Relaxed structures: CuInO2

In CuInO2, every In atom was replaced by Al, Sc or Ga. Each began in the structure of CuInO2, and the atoms and the lattice relaxed within its symmetry.

CuScO2 (P63/mmc), held on the lattice of CuInO2, relaxed in PBEsol (Quantum ESPRESSO):
{"group": "P6_3/mmc", "cell": {"a": 3.3, "c": 11.514}, "sites": [["Cu", "2c", "1/3", "2/3", 0.25], ["O", "4f", "1/3", "2/3", 0.0887], ["Sc", "2a", 0, 0, 0]]}
